Computed properties of Fe4CoNi3Al8 (Pm-3m)

This crystal was built from FeNiAl2 (Fm-3m) by replacing 25% of the Ni by Co in an ordered pattern.

Method
We optimised the atoms and lattice with plane-wave PBE, keeping the symmetry. For comparison we relaxed it with the machine-learned potential PET-OMat-S.

Computing times, on virtual CPUs of a shared Intel Xeon (Granite Rapids) server
Method | k-points | One run
PBE | 5×5×5 | 2 min on 1 CPU
PET-OMat-S | n/a | under 1 s on 1 CPU
One run is the wall time to compute the 16-atom cell from scratch, at fixed geometry with those k-points, plus any analysis of its bands, orbitals and charges, which differs between methods.

The density of states is a broadened average over interpolated bands, and can be 20% or more from the value at the Fermi level itself. The spins were started parallel, and another order may lie lower.

Properties
Formation energy (eV/atom): PBE gives −0.501, PET-OMat-S gives −0.500
Volume per atom (Å³): PBE gives 11.82, PET-OMat-S gives 11.75
Bulk modulus (GPa): PBE gives 164, PET-OMat-S gives 173
Density of states within 0.4 eV of E_F (states/eV per atom): PBE gives 0.49
Shear modulus (GPa): PBE gives 110, PET-OMat-S gives 108

It has no band gap in PBE, and the states at the Fermi level are mainly Fe d. The force field EAM disagrees on the shear modulus, giving 37 GPa. r2SCAN in a DFT program has no result, as it didn't converge within the allowed steps.

Stability
At 0 K, PET-OMat-S finds no imaginary vibration at the zone centre. Its PBE energy of mixing from FeNiAl2 and FeCoAl2 in the Fm-3m structure is −14 meV/atom.

Structure
data_Fe4CoNi3Al8
_symmetry_space_group_name_H-M 'Pm-3m'
_symmetry_Int_Tables_number 221
_cell_length_a 5.739
_cell_length_b 5.739
_cell_length_c 5.739
_cell_angle_alpha 90
_cell_angle_beta 90
_cell_angle_gamma 90
loop_
_atom_site_label
_atom_site_fract_x
_atom_site_fract_y
_atom_site_fract_z
Al1 0.2476 0.2476 0.2476
Fe1 0.5 0.5 0.5
Fe2 0 0 0.5
Co1 0 0 0
Ni1 0 0.5 0.5